Relaxed structures: SnSi5C6

One point defect at a time was put into SnSi5C6: Si-on-C antisite (site 5 of 6); Si vacancy (site 2 of 5). The perfect cell has 36 atoms. Its lattice was held, and the atoms relaxed.

A neutral Si-on-C antisite (site 5 of 6) in SnSi5C6 (P3m1), 36-atom cell, relaxed in PBE (GPAW):
{"group": "P31m", "cell": {"a": 5.511, "c": 15.692}, "sites": [["C", "1a", 0, 0, 0.7952], ["C", "2b", "1/3", "2/3", 0.4754], ["C", "2b", "1/3", "2/3", 0.7981], ["C", "3c", 0, 0.3332, 0.9553], ["C", "3c", 0, 0.347, 0.2696], ["C", "3c", 0, 0.6593, 0.6391], ["C", "3c", 0, 0.6693, 0.1143], ["Si", "1a", 0, 0, 0.4684], ["Si", "1a", 0, 0, 0.6739], ["Si", "2b", "1/3", "2/3", 0.6789], ["Si", "3c", 0, 0.3327, 0.8355], ["Si", "3c", 0, 0.339, 0.1525], ["Si", "3c", 0, 0.6263, 0.5184], ["Si", "3c", 0, 0.6676, 0.9942], ["Sn", "1a", 0, 0, 0.3142], ["Sn", "2b", "1/3", "2/3", 0.3341]]}

A neutral Si vacancy (site 2 of 5) in SnSi5C6 (P3m1), 36-atom cell, spin-polarized, relaxed in PBE (GPAW):
{"group": "P31m", "cell": {"a": 5.511, "c": 15.692}, "sites": [["C", "1a", 0, 0, 0.4804], ["C", "1a", 0, 0, 0.8071], ["C", "2b", "1/3", "2/3", 0.4698], ["C", "2b", "1/3", "2/3", 0.7965], ["C", "3c", 0, 0.3296, 0.2734], ["C", "3c", 0, 0.3341, 0.9563], ["C", "3c", 0, 0.5952, 0.6279], ["C", "3c", 0, 0.6662, 0.1167], ["Si", "2b", "1/3", "2/3", 0.6769], ["Si", "3c", 0, 0.3319, 0.1551], ["Si", "3c", 0, 0.3335, 0.8341], ["Si", "3c", 0, 0.6579, 0.5121], ["Si", "3c", 0, 0.6671, 0.995], ["Sn", "1a", 0, 0, 0.3378], ["Sn", "2b", "1/3", "2/3", 0.3322]]}
